Relaxed structures: TiTa2Nb3N6

The amount of Cl in TiTa2Nb3N6 was varied, by putting it in place of one N atom (site 5 of 6) in cells of 48 and 12 atoms. In each cell the atoms and the lattice relaxed.

Cl substituting for N (site 5 of 6) in TiTa2Nb3N6 (P3m1), 4.17% Cl, relaxed in r2SCAN (VASP):
{"group": "P3m1", "cell": {"a": 5.908, "c": 17.256}, "sites": [["Cl", "1a", 0, 0, 0.6589], ["N", "1a", 0, 0, 0.0006], ["N", "1a", 0, 0, 0.1679], ["N", "1a", 0, 0, 0.3333], ["N", "1a", 0, 0, 0.4981], ["N", "1a", 0, 0, 0.8334], ["N", "3d", 0.0021, 0.5011, 0.6668], ["N", "3d", 0.5001, 0.0001, 0.1679], ["N", "3d", 0.5002, 0.0004, 0.0005], ["N", "3d", 0.5005, 0.001, 0.3333], ["N", "3d", 0.5008, 0.0016, 0.8335], ["N", "3d", 0.5011, 0.0023, 0.4999], ["Nb", "1c", "2/3", "1/3", 0.0842], ["Nb", "1c", "2/3", "1/3", 0.4186], ["Nb", "1c", "2/3", "1/3", 0.9173], ["Nb", "3d", 0.1661, 0.3321, 0.4181], ["Nb", "3d", 0.1661, 0.3323, 0.9176], ["Nb", "3d", 0.1667, 0.3334, 0.0842], ["Ta", "1c", "2/3", "1/3", 0.2512], ["Ta", "1c", "2/3", "1/3", 0.7473], ["Ta", "3d", 0.1667, 0.3334, 0.2512], ["Ta", "3d", 0.1733, 0.3467, 0.7514], ["Ti", "1c", "2/3", "1/3", 0.5827], ["Ti", "3d", 0.1788, 0.3576, 0.5778]]}

Cl substituting for N (site 5 of 6) in TiTa2Nb3N6 (P3m1), 4.17% Cl, relaxed in PBEsol (VASP):
{"group": "P3m1", "cell": {"a": 5.87, "c": 17.131}, "sites": [["Cl", "1a", 0, 0, 0.6586], ["N", "1a", 0, 0, 0.0006], ["N", "1a", 0, 0, 0.1679], ["N", "1a", 0, 0, 0.3338], ["N", "1a", 0, 0, 0.4987], ["N", "1a", 0, 0, 0.8332], ["N", "3d", 0.0022, 0.5011, 0.6661], ["N", "3d", 0.5, 0.0001, 0.1678], ["N", "3d", 0.5002, 0.0004, 0.0005], ["N", "3d", 0.5005, 0.001, 0.3337], ["N", "3d", 0.501, 0.0019, 0.8337], ["N", "3d", 0.5012, 0.0024, 0.4998], ["Nb", "1c", "2/3", "1/3", 0.0841], ["Nb", "1c", "2/3", "1/3", 0.4188], ["Nb", "1c", "2/3", "1/3", 0.9173], ["Nb", "3d", 0.1662, 0.3324, 0.4183], ["Nb", "3d", 0.1662, 0.3324, 0.9174], ["Nb", "3d", 0.1667, 0.3334, 0.0842], ["Ta", "1c", "2/3", "1/3", 0.2513], ["Ta", "1c", "2/3", "1/3", 0.7472], ["Ta", "3d", 0.1667, 0.3334, 0.2513], ["Ta", "3d", 0.1731, 0.3462, 0.7511], ["Ti", "1c", "2/3", "1/3", 0.5826], ["Ti", "3d", 0.1779, 0.3557, 0.578]]}

Cl substituting for N (site 5 of 6) in TiTa2Nb3N6 (P3m1), 16.7% Cl, relaxed in r2SCAN (VASP):
12
Lattice="-1.478 -2.5599 0 2.9559 0 0 0 0 20.1262" pbc="T T T"
N 0 -1.707 0.594
Nb 0 0 2.034
N 0 -1.707 3.479
Ta 0 0 4.913
N 0 -1.707 6.332
Nb 0 0 7.796
N 0 -1.707 9.208
Ti 0 0 10.552
Cl 0 -1.707 12.243
Ta 0 0 16.405
N 0 -1.707 17.859
Nb 0 0 19.28

Cl substituting for N (site 5 of 6) in TiTa2Nb3N6 (P3m1), 16.7% Cl, relaxed in PBEsol (VASP):
12
Lattice="-1.4676 -2.542 0 2.9353 0 0 0 0 19.8928" pbc="T T T"
N 0 -1.695 0.569
Nb 0 0 1.999
N 0 -1.695 3.434
Ta 0 0 4.861
N 0 -1.695 6.275
Nb 0 0 7.726
N 0 -1.695 9.125
Ti 0 0 10.464
Cl 0 -1.695 12.135
Ta 0 0 16.177
N 0 -1.695 17.616
Nb 0 0 19.031
